Relaxed structures from a DFT study of Ba on Al's site in AlN (P63mc)

They can include metastable forms and reference structures, such as a clean host or a free molecule. Learned potentials proposed many of the starting structures, and made any amorphous part.

A periodic cell (Al31BaN32, charge +3, net moment 4 μB), relaxed in DD-RSH-CAM:
64
Lattice="7.7677 2.6908 -4.9791 -1.5535 8.0724 -4.9791 7.7677 2.6908 4.9791" pbc="T T T"
N 4.665 9.9 -8.064
N 7.773 9.882 -8.057
Al 6.209 8.991 -7.471
N 7.757 6.72 -5.727
N 0.397 8.739 -5.731
N 4.685 6.263 -5.562
N 3.171 8.955 -5.587
N 6.21 9.019 -5.587
N 9.336 9.007 -5.587
N 10.848 11.627 -5.587
Ba 7.779 4.477 -4.972
Al 3.115 7.17 -4.987
Al 9.404 7.283 -4.954
Al 7.774 9.838 -4.97
Al 4.677 9.859 -4.967
Al 10.869 9.868 -4.973
Al 12.376 12.43 -4.954
Al 6.115 7.291 -4.947
N 1.579 4.503 -3.099
N 4.668 4.481 -3.069
N 10.863 4.471 -3.078
N 3.115 7.17 -3.102
N 6.219 7.17 -3.069
N 9.293 7.154 -3.085
N 12.372 7.195 -3.101
N 4.656 9.833 -3.099
N 7.771 9.822 -3.099
N 10.87 9.868 -3.081
N 13.936 9.904 -3.101
N 7.767 4.484 -2.579
Al 3.093 3.581 -2.487
Al 1.583 6.282 -2.497
Al 4.652 6.282 -2.487
Al 10.852 6.271 -2.492
Al 3.118 8.941 -2.497
Al 6.212 8.983 -2.487
Al 9.334 8.965 -2.496
Al 12.417 8.975 -2.491
Al 10.883 11.65 -2.496
Al 6.107 3.538 -2.347
Al 9.424 3.527 -2.342
Al 7.756 6.394 -2.347
N 13.594 6.065 -0.748
N 3.082 3.572 -0.586
N 4.642 6.288 -0.601
N 10.828 6.255 -0.608
N 9.365 8.919 -0.608
N 6.214 8.997 -0.585
N 6.183 3.595 -0.483
N 9.326 3.584 -0.479
N 7.744 6.3 -0.483
Al 3.264 1.81 0.027
Al 4.62 4.523 0.009
Al 7.758 4.489 0.038
Al 10.901 4.491 0.009
Al 6.16 7.19 0.009
Al 9.335 7.164 0.012
Al 12.278 7.202 0.032
Al 7.83 9.721 0.027
N 10.913 4.502 1.88
N 7.76 4.488 2.013
Al 9.389 3.547 2.325
Al 6.134 3.557 2.331
Al 7.753 6.362 2.331

A periodic cell (Al31BaN32, charge +2, net moment 3 μB), relaxed in DD-RSH-CAM:
64
Lattice="7.7677 2.6908 -4.9791 -1.5535 8.0724 -4.9791 7.7677 2.6908 4.9791" pbc="T T T"
N 4.667 9.908 -8.067
N 7.774 9.891 -8.059
Al 6.214 8.989 -7.462
N 7.76 6.589 -5.672
N 0.432 8.727 -5.749
N 4.686 6.273 -5.563
N 3.169 8.962 -5.587
N 6.198 9.037 -5.585
N 9.348 9.02 -5.583
N 10.844 11.623 -5.589
Al 3.127 7.172 -4.991
Al 6.205 7.262 -4.993
Al 9.316 7.253 -4.998
Al 7.775 9.832 -4.977
Al 4.678 9.859 -4.965
Al 10.869 9.863 -4.974
Al 12.369 12.43 -4.96
Ba 7.772 4.353 -4.946
N 1.578 4.503 -3.097
N 4.673 4.488 -3.075
N 10.859 4.479 -3.079
N 3.11 7.173 -3.104
N 6.216 7.182 -3.077
N 9.296 7.169 -3.091
N 12.37 7.205 -3.103
N 4.649 9.835 -3.099
N 7.773 9.825 -3.103
N 10.875 9.878 -3.078
N 13.944 9.905 -3.099
N 7.766 4.494 -2.553
Al 3.092 3.591 -2.484
Al -0.011 3.684 -2.516
Al 1.579 6.279 -2.485
Al 4.66 6.295 -2.497
Al 10.842 6.287 -2.501
Al 3.112 8.943 -2.499
Al 6.211 8.981 -2.5
Al 9.338 8.964 -2.503
Al 12.424 8.985 -2.486
Al 10.887 11.657 -2.494
Al 7.757 6.403 -2.374
Al 6.11 3.547 -2.336
Al 9.419 3.537 -2.334
N 13.554 6.046 -0.767
N 3.084 3.584 -0.589
N 4.65 6.297 -0.606
N 10.822 6.258 -0.611
N 9.373 8.917 -0.609
N 6.216 9.004 -0.589
N 6.174 3.603 -0.474
N 9.325 3.588 -0.473
N 7.745 6.307 -0.506
Al 3.259 1.825 0.019
Al 4.605 4.533 0.008
Al 10.901 4.495 0.007
Al 6.173 7.189 0.014
Al 9.325 7.16 0.019
Al 12.277 7.211 0.022
Al 7.841 9.723 0.021
Al 7.754 4.505 0.051
N 10.919 4.511 1.876
N 7.761 4.486 2.005
Al 6.133 3.564 2.324
Al 9.39 3.553 2.319

A periodic cell (Al31BaN32, charge +1), relaxed in DD-RSH-CAM:
64
Lattice="7.7677 2.6908 -4.9791 -1.5535 8.0724 -4.9791 7.7677 2.6908 4.9791" pbc="T T T"
N 4.667 9.915 -8.061
N 7.784 9.891 -8.043
Al 6.228 9.003 -7.463
Al 3.11 8.984 -7.45
N 4.699 6.253 -5.553
N 7.81 6.566 -5.627
N 3.166 8.97 -5.57
N 6.218 9.02 -5.576
N 9.342 9.008 -5.563
N 10.818 11.599 -5.58
Ba 7.409 4.347 -5.02
Al 0.068 7.164 -4.964
Al 3.122 7.185 -4.981
Al 9.363 7.24 -4.957
Al 6.21 7.263 -4.96
Al 10.869 9.848 -4.956
Al 4.677 9.855 -4.976
Al 7.783 9.86 -4.953
Al 12.344 12.4 -4.954
N 1.583 4.508 -3.078
N 4.685 4.484 -3.079
N 10.893 4.489 -3.062
N 3.121 7.167 -3.093
N 6.23 7.186 -3.063
N 9.314 7.197 -3.064
N 12.368 7.213 -3.105
N 4.661 9.816 -3.108
N 7.774 9.854 -3.069
N 10.883 9.888 -3.06
N 13.959 9.906 -3.069
N 7.816 4.531 -2.708
Al 3.106 3.59 -2.469
Al 0.009 3.657 -2.524
Al 1.573 6.291 -2.473
Al 4.673 6.295 -2.49
Al 10.843 6.28 -2.493
Al 3.108 8.945 -2.496
Al 6.224 8.985 -2.478
Al 9.333 8.985 -2.471
Al 12.429 8.986 -2.48
Al 6.19 3.59 -2.356
Al 9.381 3.585 -2.389
Al 7.782 6.353 -2.383
N 13.454 5.97 -0.807
N 1.793 0.812 -0.652
N 3.114 3.598 -0.582
N 10.768 6.25 -0.598
N 4.663 6.303 -0.593
N 9.359 8.949 -0.581
N 6.209 9.017 -0.57
N 6.194 3.602 -0.487
N 9.331 3.577 -0.501
N 7.741 6.331 -0.498
Al 3.175 1.797 0.011
Al 4.627 4.526 0.003
Al 7.775 4.509 0.009
Al 10.868 4.477 0.021
Al 6.192 7.207 0.029
Al 9.295 7.193 0.031
Al 12.225 7.182 0.021
N 10.903 4.511 1.894
N 7.735 4.486 1.99
Al 6.11 3.539 2.294
Al 9.373 3.579 2.468

A periodic cell (Al31BaN32, charge -1), relaxed in DD-RSH-CAM:
64
Lattice="7.7677 2.6908 -4.9791 -1.5535 8.0724 -4.9791 7.7677 2.6908 4.9791" pbc="T T T"
N 4.663 9.907 -8.074
N 7.779 9.886 -8.063
Al 3.12 8.972 -7.463
Al 6.211 9.001 -7.475
N 7.752 6.694 -5.753
N 4.681 6.265 -5.561
N 3.196 8.949 -5.577
N 9.369 9.015 -5.576
N 6.196 9.062 -5.587
N 10.858 11.594 -5.577
Al 3.123 7.165 -4.992
Al 9.311 7.246 -5.013
Al 6.204 7.273 -5.014
Al 7.79 9.831 -4.964
Al 10.883 9.86 -4.968
Al 12.361 12.529 -5.013
Ba 7.771 4.48 -4.855
Al 4.667 9.866 -4.946
N 1.594 4.507 -3.091
N 4.675 4.478 -3.086
N 10.863 4.464 -3.085
N 3.113 7.171 -3.099
N 6.226 7.165 -3.086
N 9.286 7.152 -3.095
N 12.356 7.208 -3.098
N 4.661 9.818 -3.091
N 7.77 9.803 -3.102
N 10.867 9.87 -3.07
N 13.917 9.911 -3.098
Al 3.106 3.586 -2.488
Al 1.568 6.28 -2.484
Al 4.665 6.275 -2.512
Al 10.845 6.264 -2.496
Al 3.113 8.954 -2.484
Al 6.215 8.969 -2.488
Al 9.324 8.955 -2.484
Al 12.417 8.975 -2.479
N 7.767 4.484 -2.379
Al 6.16 3.568 -2.331
Al 9.371 3.558 -2.325
Al 7.757 6.334 -2.331
N 1.926 0.681 -0.781
N 13.612 6.082 -0.775
N 3.074 3.57 -0.589
N 10.785 6.247 -0.607
N 4.656 6.28 -0.611
N 9.382 8.9 -0.598
N 6.212 9.005 -0.589
N 9.396 3.543 -0.458
N 6.109 3.566 -0.463
N 7.733 6.379 -0.463
Al 7.757 4.49 -0.16
Al 3.192 1.744 -0.034
Al 4.597 4.504 0.022
Al 10.916 4.481 0.015
Al 12.337 7.134 -0.035
Al 6.165 7.219 0.022
Al 9.323 7.169 0.033
Al 7.852 9.816 -0.034
N 7.76 4.488 1.915
N 10.93 4.513 1.877
Al 6.15 3.566 2.409
Al 9.377 3.554 2.4
Al 7.753 6.344 2.409

A periodic cell (Al31BaN32, net moment 1 μB), relaxed in DD-RSH-CAM:
64
Lattice="7.7677 2.6908 -4.9791 -1.5535 8.0724 -4.9791 7.7677 2.6908 4.9791" pbc="T T T"
N 4.672 9.912 -8.062
N 7.79 9.886 -8.059
Al 3.12 8.974 -7.453
Al 6.232 9.001 -7.465
N 7.767 6.648 -5.719
N 4.696 6.268 -5.558
N 3.19 8.957 -5.573
N 9.369 9.016 -5.573
N 6.209 9.055 -5.58
N 10.862 11.614 -5.582
Al 3.127 7.178 -4.988
Al 9.32 7.242 -5.002
Al 6.222 7.277 -4.999
Al 7.797 9.843 -4.96
Al 4.674 9.856 -4.956
Al 10.882 9.86 -4.967
Al 12.382 12.435 -4.961
Ba 7.635 4.406 -4.92
N 1.601 4.506 -3.09
N 4.686 4.483 -3.075
N 10.874 4.472 -3.08
N 3.123 7.172 -3.096
N 6.233 7.174 -3.079
N 9.299 7.162 -3.089
N 12.366 7.21 -3.098
N 4.664 9.822 -3.092
N 7.78 9.818 -3.092
N 10.88 9.878 -3.07
N 13.937 9.912 -3.092
Al 3.108 3.585 -2.474
N 7.775 4.489 -2.455
Al 1.577 6.282 -2.481
Al 4.677 6.29 -2.499
Al 10.844 6.269 -2.506
Al 3.111 8.951 -2.498
Al 6.228 8.974 -2.488
Al 9.336 8.96 -2.484
Al 12.429 8.984 -2.482
Al 7.769 6.333 -2.35
Al 6.175 3.575 -2.316
Al 9.374 3.566 -2.344
N 13.507 6.017 -0.811
N 1.886 0.716 -0.741
N 3.089 3.58 -0.584
N 10.81 6.248 -0.609
N 4.665 6.293 -0.602
N 9.392 8.911 -0.596
N 6.224 9.01 -0.583
N 9.392 3.554 -0.47
N 7.75 6.367 -0.476
N 6.134 3.576 -0.446
Al 7.776 4.497 -0.142
Al 3.184 1.76 -0.022
Al 4.6 4.516 0.013
Al 10.906 4.479 0.023
Al 6.189 7.21 0.025
Al 9.325 7.175 0.031
Al 12.269 7.196 0.018
Al 7.867 9.825 -0.019
N 7.766 4.491 1.935
N 10.93 4.513 1.885
Al 6.159 3.571 2.279
Al 9.386 3.558 2.424
Al 7.769 6.351 2.427
